Relaxed structures: HgTe

One point defect at a time was put into strained HgTe: Te vacancy; Hg interstitial; F interstitial. The perfect cell has 24 atoms. Its lattice was held, and the atoms relaxed.

HgTe (P3221), under +2.25% of biaxial strain in the (0001) plane, relaxed in PBEsol:
{"group": "P3_221", "cell": {"a": 4.613, "c": 9.955}, "sites": [["Hg", "3a", 0, 0.6517, "1/3"], ["Te", "3b", 0, 0.534, "5/6"]]}

A neutral Te vacancy in HgTe (P3221), under +2.25% of biaxial strain in the (0001) plane, 24-atom cell, relaxed in PBEsol:
23
Lattice="4.6128 -7.9896 0 4.6128 7.9896 0 0 0 9.9546" pbc="T T T"
Hg 2.89 0 0
Hg 7.673 0 0
Hg 5.273 -4.299 0.293
Te 5.645 -1.898 1.534
Te 5.677 6.103 1.734
Te 3.139 1.93 1.92
Te 3.605 -6.143 1.95
Hg 3.106 -3.019 3.111
Hg 7.605 -2.596 3.309
Hg 5.41 1.42 3.299
Hg 1.143 0.809 3.862
Te 4.735 -4.089 4.995
Te 7.002 0 4.977
Te 4.735 4.089 4.96
Hg 1.143 -0.809 6.092
Hg 7.605 2.596 6.646
Hg 5.41 -1.42 6.655
Hg 3.106 3.019 6.844
Te 3.139 -1.93 8.035
Te 3.605 6.143 8.004
Te 5.677 -6.103 8.22
Te 5.645 1.898 8.421
Hg 5.273 4.299 9.662

A neutral Hg interstitial in HgTe (P3221), under +2.25% of biaxial strain in the (0001) plane, 24-atom cell, relaxed in PBEsol:
25
Lattice="4.6128 -7.9896 0 4.6128 7.9896 0 0 0 9.9546" pbc="T T T"
Te 5.803 -1.784 1.379
Te 1.163 -1.741 1.642
Te 3.472 2.284 1.566
Te 3.516 -5.907 1.719
Hg 7.858 -2.214 3.165
Hg 2.377 -3.874 3.34
Hg 3.867 -1.332 3.307
Hg 5.371 1.37 3.295
Hg 1.159 1.803 3.338
Te 7.164 0.133 4.937
Te 4.616 4.097 4.893
Te 4.87 -3.858 4.979
Te 2.47 0.17 5.168
Hg 3.192 -5.308 6.604
Hg 5.437 6.384 6.563
Hg 5.576 -1.362 6.657
Hg 3.023 2.991 6.994
Te 3.395 -2.046 8.241
Te 5.688 1.97 8.213
Te 5.529 -6.266 8.314
Te 3.319 5.728 8.273
Hg 7.784 0.232 9.527
Hg 5.485 4.175 9.832
Hg 4.876 -4.031 9.903
Hg 2.861 0.105 9.917

A neutral F interstitial in HgTe (P3221), under +2.25% of biaxial strain in the (0001) plane, 24-atom cell, relaxed in PBEsol:
25
Lattice="4.6128 -7.9896 0 4.6128 7.9896 0 0 0 9.9546" pbc="T T T"
Hg 3.149 -0.01 0.026
Hg 7.387 -0.082 0.065
Te 3.418 -5.908 1.6
Te 5.615 -1.967 1.617
Te 3.359 2.235 1.556
Te 5.672 6.131 1.643
Hg 3.035 -2.761 3.268
Hg 7.74 -2.537 3.265
F 4.205 -0.304 3.307
Hg 0.921 1.458 3.283
Hg 5.558 1.722 3.272
Te 4.767 -4.016 4.939
Te 2.407 -0.143 4.98
Te 7.094 0.03 4.955
Te 4.702 3.994 4.996
Hg 5.311 -1.286 6.548
Hg 3.126 2.348 6.495
Hg 3.202 -5.519 6.626
Hg 5.155 6.897 6.69
Te 1.077 1.768 8.234
Te 7.861 -2.166 8.296
Te 3.368 -2.121 8.272
Te 5.688 1.891 8.266
Hg 5.502 -4.019 9.813
Hg 5.166 4.073 9.847
